Relaxed structures: TaMo2Se6

Sheets with different numbers of (001) layers were taken from layered TaMo2Se6, stacked as in the bulk. Indices refer to the conventional cell of the ordered crystal (Cm). On the hexagonal axes of the simpler crystal in which Mo and Ta aren't told apart, (001) is of the type {0001}. Each sheet stands free in vacuum, and its atoms and in-plane lattice relaxed.

TaMo2Se6 (Cm), relaxed in rVV10:
{"group": "Cm", "cell": {"a": 17.754, "b": 3.417, "c": 6.735, "beta": 107.18}, "sites": [["Mo", "2a", 0.2799, 0.5, 0.9996], ["Mo", "2a", 0.4429, 0, 0.9995], ["Se", "2a", 0.0242, 0.5, 0.7359], ["Se", "2a", 0.0834, 0.5, 0.264], ["Se", "2a", 0.1949, 0, 0.7409], ["Se", "2a", 0.2528, 0, 0.2588], ["Se", "2a", 0.3601, 0.5, 0.7404], ["Se", "2a", 0.4183, 0.5, 0.2586], ["Ta", "2a", 0.1098, 0, 0.9993]]}

A sheet of TaMo2Se6 (Cm), 1 layer, relaxed in r2SCAN+D3(BJ):
9
Lattice="8.9094 -0.0013 0 -0.637 3.3095 0 0 0 16.4001" pbc="T T F"
Se 7.67 1.476 6.531
Se 1.902 0.366 6.558
Se 4.421 2.567 6.562
Mo 3.778 0.727 8.198
Mo 0.662 1.844 8.198
Ta 6.392 2.946 8.198
Se 1.902 0.366 9.838
Se 4.421 2.567 9.834
Se 7.67 1.476 9.865

A sheet of TaMo2Se6 (Cm), 1 layer, relaxed in rVV10:
9
Lattice="9.0235 -0.001 0 -0.645 3.3513 0 0 0 16.4001" pbc="T T F"
Se 1.926 0.371 6.523
Se 7.768 1.495 6.496
Se 4.479 2.6 6.528
Mo 3.825 0.736 8.198
Mo 0.673 1.867 8.198
Ta 6.471 2.983 8.198
Se 1.926 0.371 9.873
Se 7.768 1.495 9.9
Se 4.479 2.6 9.868

A sheet of TaMo2Se6 (Cm), 2 layers, relaxed in r2SCAN+D3(BJ):
18
Lattice="8.897 -0.0006 0 -0.6359 3.3037 0 0 0 22.8374" pbc="T T F"
Se 7.664 1.475 6.549
Se 1.902 0.366 6.586
Se 4.415 2.563 6.59
Mo 3.775 0.727 8.235
Mo 0.663 1.841 8.23
Ta 6.384 2.942 8.225
Se 1.899 0.366 9.865
Se 7.658 1.474 9.891
Se 4.425 2.565 9.862
Se 0.69 1.846 12.943
Se 3.827 0.737 12.966
Se 6.35 2.935 12.974
Ta 0.051 0.01 14.606
Mo 5.701 1.097 14.599
Mo 2.591 2.212 14.602
Se 3.829 0.737 16.248
Se 6.343 2.934 16.244
Se 0.695 1.847 16.284

A sheet of TaMo2Se6 (Cm), 2 layers, relaxed in rVV10:
18
Lattice="9.0227 0.0001 0 -0.6445 3.3489 0 0 0 22.8374" pbc="T T F"
Se 1.933 0.372 6.519
Se 7.775 1.496 6.482
Se 4.481 2.599 6.523
Mo 3.83 0.737 8.203
Mo 0.678 1.867 8.197
Ta 6.475 2.983 8.191
Se 1.93 0.371 9.866
Se 7.768 1.495 9.892
Se 4.493 2.601 9.863
Se 0.695 1.87 12.944
Se 3.879 0.747 12.964
Se 6.439 2.976 12.972
Ta 0.046 0.009 14.64
Mo 5.777 1.112 14.631
Mo 2.627 2.242 14.635
Se 3.881 0.747 16.315
Se 6.431 2.974 16.31
Se 0.702 1.871 16.352
